NaKInGaF6 (F-43m)

This crystal was derived from NaIn2GaF6 (Fm-3m) by replacing 50% of the In by K in an ordered pattern.

We optimised the atoms and lattice with plane-wave r2SCAN in our DFT code, keeping the symmetry. We then ran the hybrid HSE06 (our DFT code) on the result. For comparison we relaxed it with PBEsol (Quantum ESPRESSO) and the machine-learned potential PET-MAD-S 1.6.

Computing times, on virtual CPUs of a shared AMD EPYC server
Method | k-points | One run
r2SCAN (our DFT code) | 5×5×5 | 27 s on 1 CPU
PBEsol (Quantum ESPRESSO) | 5×5×5 | not given
r2SCAN (our DFT code, second run) | 5×5×5 | 14 s on 1 CPU
MS1 (VASP) | 5×5×5 | not given
HSE06 (our DFT code) | 3×3×3 | 38 s on 1 CPU
DD-r2SCANH (our DFT code) | 3×3×3 | 66 s on 1 CPU
HSE06+BSE (VASP) | 5×5×5 | not given
PET-MAD-S 1.6 | n/a | under 1 s on 1 CPU
One run is the wall time to compute the 10-atom cell from scratch, at fixed geometry with those k-points, plus any analysis of its bands, orbitals and charges, which differs between methods. One run of DD-r2SCANH (our DFT code) leaves out the run for its permittivity. The time of a method with +BSE in its name includes its semilocal bands and screening, but not the run whose gap it borrows.

The crystal is cubic, F-43m (No. 216), with a = 8.309 Å. Its sites are F 24f (0, 0, 0.271); Na 4a (0, 0, 0); Ga 4b (0, 0, 1/2); K 4d (1/4, 1/4, 3/4); In 4c (1/4, 1/4, 1/4). Na has 6 F at 2.26 Å; Ga has 6 F at 1.90 Å.

Property | Method and value
Band gap (eV) | r2SCAN gives 4.41, HSE06 gives 5.10, PBEsol gives 3.96
Formation energy (eV/atom) | r2SCAN gives −2.796, PBEsol gives −2.558, PET-MAD-S 1.6 gives −2.817
Volume per atom (Å³) | r2SCAN gives 14.34, PBEsol gives 14.46, PET-MAD-S 1.6 gives 14.40
Bulk modulus (GPa) | PBEsol gives 48, PET-MAD-S 1.6 gives 50
Harmonic-mean electron mass (m_e) | r2SCAN gives 0.700, PBEsol gives 0.702
Long-wavelength refractive index | r2SCAN gives 1.62, PBEsol gives 1.66
Shear modulus (GPa) | PBEsol gives 15, PET-MAD-S 1.6 gives 22

In r2SCAN the gap is indirect; the valence edge is mainly In s and F p; the conduction edge is mainly In p. The hybrid DD-r2SCANH in our DFT code disagrees on the band gap, giving 6.91 eV. Excitons were added by the Bethe-Salpeter equation (HSE06+BSE, in VASP), on PBEsol bands moved rigidly to the gap of HSE06. In tests, such excitons' binding energies lay up to 35% above those of published calculations. The ions are held still. In a polar crystal their screening weakens the real binding, at times severalfold if it is well under 1 eV. The equation's k-mesh and limited bands can put its refractive index 5% off, or 10% near the absorption edge. HSE06's gap is often 1 to 3 eV too narrow in a wide-gap crystal, and about 1 eV in a thin film, which puts the excitons too low by as much, and an index up to 15% too high. In HSE06+BSE, the lowest direct exciton's binding energy is 0.94 eV, the lowest bright exciton's energy is 4.24 eV and the mean refractive index at 589 nm is 1.86. The binding energy counts from the smallest direct gap, and that exciton is bright.

At 0 K, r2SCAN finds no imaginary vibration at the zone centre, though PBEsol finds it unstable, with imaginary vibration at the zone centre (down to 30i cm⁻¹).